Relaxed structures: KNaZnO2

In KNaZnO2, every K atom was replaced by Rb or Cs. Each began in the structure of KNaZnO2, and the atoms and the lattice relaxed within its symmetry.

KNaZnO2 (C2/c), relaxed in vdW-DF3-opt1 (Quantum ESPRESSO):
{"group": "C2/c", "cell": {"a": 7.059, "b": 9.521, "c": 5.539, "beta": 126.96}, "sites": [["K", "4e", 0, 0.1262, 0.75], ["Na", "4e", 0, 0.2276, 0.25], ["O", "8f", 0.1822, 0.3931, 0.6373], ["Zn", "4e", 0, 0.4892, 0.75]]}

KNaZnO2 (C2/c), relaxed in r2SCAN+D3(BJ) (our DFT code):
{"group": "C2/c", "cell": {"a": 6.974, "b": 9.506, "c": 5.496, "beta": 126.5}, "sites": [["K", "4e", 0, 0.1277, 0.75], ["Na", "4e", 0, 0.2276, 0.25], ["O", "8f", 0.1812, 0.3916, 0.6343], ["Zn", "4e", 0, 0.4904, 0.75]]}

KNaZnO2 (C2/c), relaxed in PBEsol+D3(BJ) (SIESTA):
{"group": "C2/c", "cell": {"a": 7.006, "b": 9.415, "c": 5.511, "beta": 127.09}, "sites": [["K", "4e", 0, 0.1273, 0.75], ["Na", "4e", 0, 0.2261, 0.25], ["O", "8f", 0.1833, 0.391, 0.6384], ["Zn", "4e", 0, 0.4903, 0.75]]}

RbNaZnO2 (C2/c), relaxed in HSE06 (our DFT code):
{"group": "C2/c", "cell": {"a": 6.773, "b": 10.025, "c": 5.552, "beta": 122.81}, "sites": [["Na", "4e", 0, 0.234, 0.25], ["O", "8f", 0.1742, 0.3938, 0.6109], ["Rb", "4e", 0, 0.1224, 0.75], ["Zn", "4e", 0, 0.4909, 0.75]]}

RbNaZnO2 (C2/c), relaxed in PBEsol (our DFT code):
{"group": "C2/c", "cell": {"a": 6.76, "b": 9.944, "c": 5.548, "beta": 123.22}, "sites": [["Na", "4e", 0, 0.2345, 0.25], ["O", "8f", 0.1758, 0.394, 0.6135], ["Rb", "4e", 0, 0.1218, 0.75], ["Zn", "4e", 0, 0.49, 0.75]]}

RbNaZnO2 (C2/c), relaxed in vdW-DF3-opt1 (Quantum ESPRESSO):
{"group": "C2/c", "cell": {"a": 6.773, "b": 9.914, "c": 5.559, "beta": 123.37}, "sites": [["Na", "4e", 0, 0.2336, 0.25], ["O", "8f", 0.1751, 0.3937, 0.6144], ["Rb", "4e", 0, 0.1238, 0.75], ["Zn", "4e", 0, 0.4905, 0.75]]}

RbNaZnO2 (C2/c), relaxed in r2SCAN+D3(BJ) (our DFT code):
{"group": "C2/c", "cell": {"a": 6.677, "b": 9.919, "c": 5.508, "beta": 122.65}, "sites": [["Na", "4e", 0, 0.2338, 0.25], ["O", "8f", 0.1747, 0.3927, 0.6106], ["Rb", "4e", 0, 0.1247, 0.75], ["Zn", "4e", 0, 0.491, 0.75]]}

RbNaZnO2 (C2/c), relaxed in PBEsol+D3(BJ) (SIESTA):
{"group": "C2/c", "cell": {"a": 6.725, "b": 9.799, "c": 5.523, "beta": 123.44}, "sites": [["Na", "4e", 0, 0.2332, 0.25], ["O", "8f", 0.1776, 0.3923, 0.6157], ["Rb", "4e", 0, 0.1246, 0.75], ["Zn", "4e", 0, 0.4903, 0.75]]}

CsNaZnO2 (C2/c), relaxed in PBEsol (our DFT code):
{"group": "C2/c", "cell": {"a": 6.501, "b": 10.3, "c": 5.608, "beta": 119.37}, "sites": [["Cs", "4e", 0, 0.1218, 0.75], ["Na", "4e", 0, 0.2383, 0.25], ["O", "8f", 0.1684, 0.3952, 0.5891], ["Zn", "4e", 0, 0.4892, 0.75]]}

CsNaZnO2 (C2/c), relaxed in vdW-DF3-opt1 (Quantum ESPRESSO):
{"group": "C2/c", "cell": {"a": 6.496, "b": 10.292, "c": 5.616, "beta": 119.35}, "sites": [["Cs", "4e", 0, 0.1228, 0.75], ["Na", "4e", 0, 0.2378, 0.25], ["O", "8f", 0.1679, 0.395, 0.5891], ["Zn", "4e", 0, 0.4894, 0.75]]}

CsNaZnO2 (C2/c), relaxed in r2SCAN+D3(BJ) (our DFT code):
{"group": "C2/c", "cell": {"a": 6.462, "b": 10.297, "c": 5.585, "beta": 119.07}, "sites": [["Cs", "4e", 0, 0.1249, 0.75], ["Na", "4e", 0, 0.2373, 0.25], ["O", "8f", 0.1669, 0.394, 0.587], ["Zn", "4e", 0, 0.4901, 0.75]]}

CsNaZnO2 (C2/c), relaxed in PBEsol+D3(BJ) (SIESTA):
{"group": "C2/c", "cell": {"a": 6.436, "b": 10.168, "c": 5.565, "beta": 119.41}, "sites": [["Cs", "4e", 0, 0.1235, 0.75], ["Na", "4e", 0, 0.2377, 0.25], ["O", "8f", 0.1717, 0.3938, 0.5907], ["Zn", "4e", 0, 0.4888, 0.75]]}

RbNaZnO2 (C2/c), held on the lattice of KNaZnO2, relaxed in HSE06 (our DFT code):
{"group": "C2/c", "cell": {"a": 7.013, "b": 9.687, "c": 5.522, "beta": 126.2}, "sites": [["Na", "4e", 0, 0.2279, 0.25], ["O", "8f", 0.1746, 0.3912, 0.6245], ["Rb", "4e", 0, 0.1298, 0.75], ["Zn", "4e", 0, 0.4919, 0.75]]}

RbNaZnO2 (C2/c), held on the lattice of KNaZnO2, relaxed in PBEsol (our DFT code):
{"group": "C2/c", "cell": {"a": 7.008, "b": 9.61, "c": 5.519, "beta": 126.49}, "sites": [["Na", "4e", 0, 0.2277, 0.25], ["O", "8f", 0.1756, 0.3913, 0.6266], ["Rb", "4e", 0, 0.1298, 0.75], ["Zn", "4e", 0, 0.4912, 0.75]]}

RbNaZnO2 (C2/c), held on the lattice of KNaZnO2, relaxed in r2SCAN (our DFT code):
{"group": "C2/c", "cell": {"a": 6.986, "b": 9.61, "c": 5.514, "beta": 126.23}, "sites": [["Na", "4e", 0, 0.2272, 0.25], ["O", "8f", 0.1742, 0.3906, 0.6241], ["Rb", "4e", 0, 0.1307, 0.75], ["Zn", "4e", 0, 0.4918, 0.75]]}

RbNaZnO2 (C2/c), held on the lattice of KNaZnO2, relaxed in vdW-DF3-opt1 (Quantum ESPRESSO):
{"group": "C2/c", "cell": {"a": 7.058, "b": 9.52, "c": 5.539, "beta": 126.96}, "sites": [["Na", "4e", 0, 0.2254, 0.25], ["O", "8f", 0.1749, 0.3909, 0.6281], ["Rb", "4e", 0, 0.1314, 0.75], ["Zn", "4e", 0, 0.4915, 0.75]]}

RbNaZnO2 (C2/c), held on the lattice of KNaZnO2, relaxed in r2SCAN+D3(BJ) (our DFT code):
{"group": "C2/c", "cell": {"a": 6.974, "b": 9.507, "c": 5.496, "beta": 126.5}, "sites": [["Na", "4e", 0, 0.226, 0.25], ["O", "8f", 0.1747, 0.39, 0.6255], ["Rb", "4e", 0, 0.1315, 0.75], ["Zn", "4e", 0, 0.4918, 0.75]]}

RbNaZnO2 (C2/c), held on the lattice of KNaZnO2, relaxed in PBEsol+D3(BJ) (SIESTA):
{"group": "C2/c", "cell": {"a": 7.007, "b": 9.415, "c": 5.512, "beta": 127.1}, "sites": [["Na", "4e", 0, 0.2246, 0.25], ["O", "8f", 0.1767, 0.3893, 0.6297], ["Rb", "4e", 0, 0.1312, 0.75], ["Zn", "4e", 0, 0.4915, 0.75]]}
